Relaxed structures: MoCl3

Biaxial strain was applied to a sheet of MoCl3 in its plane. Positive strain is tensile. Only the atoms relaxed in the strained cells.

A sheet of MoCl3, spin-polarized, not the ground state, relaxed in PBEsol (VASP):
8
Lattice="5.6495 0.0151 0 -2.4048 5.1121 0 0 0 16.401" pbc="T T F"
Cl 2.704 4.273 6.504
Cl 2.432 0.824 6.894
Cl -0.296 2.551 6.894
Mo 4.568 0.7 8.201
Mo -1.323 4.428 8.201
Cl 3.541 2.576 9.507
Cl 0.813 4.303 9.507
Cl 0.541 0.855 9.897

A sheet of MoCl3, +1.2% biaxial strain in its plane, spin-polarized, relaxed in PBEsol (VASP):
8
Lattice="5.7177 0.0157 0 -2.4335 5.174 0 0 0 16.401" pbc="T T F"
Cl 2.739 4.327 6.515
Cl 2.466 0.817 6.908
Cl -0.318 2.578 6.908
Mo 4.629 0.705 8.201
Mo -1.345 4.485 8.201
Cl 3.602 2.611 9.493
Cl 0.818 4.373 9.493
Cl 0.546 0.862 9.887

A sheet of MoCl3, +2.4% biaxial strain in its plane, spin-polarized, relaxed in PBEsol (VASP):
8
Lattice="5.7855 0.0158 0 -2.4624 5.2354 0 0 0 16.401" pbc="T T F"
Cl 2.774 4.383 6.524
Cl 2.499 0.809 6.922
Cl -0.339 2.605 6.922
Mo 4.689 0.71 8.201
Mo -1.366 4.542 8.201
Cl 3.662 2.646 9.479
Cl 0.824 4.442 9.479
Cl 0.55 0.868 9.877

A sheet of MoCl3, +3.6% biaxial strain in its plane, spin-polarized, relaxed in PBEsol (VASP):
8
Lattice="5.8533 0.016 0 -2.4912 5.2967 0 0 0 16.401" pbc="T T F"
Cl 2.811 4.442 6.534
Cl 2.532 0.802 6.934
Cl -0.359 2.632 6.934
Mo 4.748 0.716 8.201
Mo -1.386 4.597 8.201
Cl 3.722 2.681 9.467
Cl 0.83 4.511 9.467
Cl 0.551 0.871 9.867
